Monoclinic W5S7Se3 from first principles

The starting structure is that of WS2 (R3m), with 3/10 of the S replaced by Se in one ordered arrangement.

How was it computed?
Structure relaxed by r2SCAN+D3(BJ) in our DFT code. Also run on that structure: the hybrid HSE06+D3(BJ) (our DFT code). Relaxed separately: rVV10 (our DFT code).

Computing times, on virtual CPUs of a shared AMD EPYC server
Method | k-points | One run
r2SCAN+D3(BJ) (our DFT code) | 8×8×8 | 3 min on 6 CPUs
r2SCAN+D3(BJ) (VASP) | 8×8×8 | not given
rVV10 (our DFT code) | 8×8×8 | 2.6 min on 4 CPUs
TM (VASP) | 8×8×8 | not given
r2SCAN+D3(BJ)-ATM+SOC (our DFT code) | 8×8×8 | 4.1 min on 8 CPUs
HSE06+D3(BJ) (our DFT code) | 5×5×5 | 93 s on 8 CPUs
One run is the wall time to compute the 15-atom cell from scratch, at fixed geometry with those k-points, plus any analysis of its bands, orbitals and charges, which differs between methods. Semilocal runs correct the energies, forces and stresses of HSE06+D3(BJ) (our DFT code) for a coarse k-mesh, and a single run's time leaves them out.

Spin-orbit coupling is left out of the properties listed below, though the crystal holds W. The formation energy's elemental references include the S8 molecule. The HSE06+D3(BJ) k-mesh is coarse, which can put its gap about 0.05 eV off.

What does the calculation predict?
Band gap (eV): r2SCAN+D3(BJ) gives 1.14, HSE06+D3(BJ) gives 1.53, rVV10 gives 0.94
Formation energy (eV/atom): r2SCAN+D3(BJ) gives −0.882, rVV10 gives −0.766
Volume per atom (Å³): r2SCAN+D3(BJ) gives 18.79, rVV10 gives 19.46
Harmonic-mean electron mass (m_e): HSE06+D3(BJ) gives 0.528

In r2SCAN+D3(BJ) the gap is indirect; the valence edge is mainly W d.

What is known of its stability?
At 0 K, the machine-learned potential PET-OMat-S+D3(BJ) finds no imaginary vibration in a supercell of 30 atoms.

Where are the atoms?
The crystal is monoclinic (Cm). Its primitive cell in extended XYZ format, in Å:
15
Lattice="0 -3.2082 0 6.3908 1.6041 -0.0103 1.8648 1.6041 13.7432" pbc="T T T"
S 1.791 0 1.65
S 5.095 -1.604 2.047
S 2.166 -1.604 4.34
S 5.48 0 4.771
S 5.881 1.604 7.485
S 2.857 -1.604 9.877
S 6.629 1.604 13.061
Se 2.699 0 7.085
Se 6.05 0 10.288
Se 3.436 0 12.614
W 6.76 0 2.74
W 0.759 0 5.459
W 1.118 -1.604 8.228
W 7.867 1.604 10.998
W 0.012 0 0.039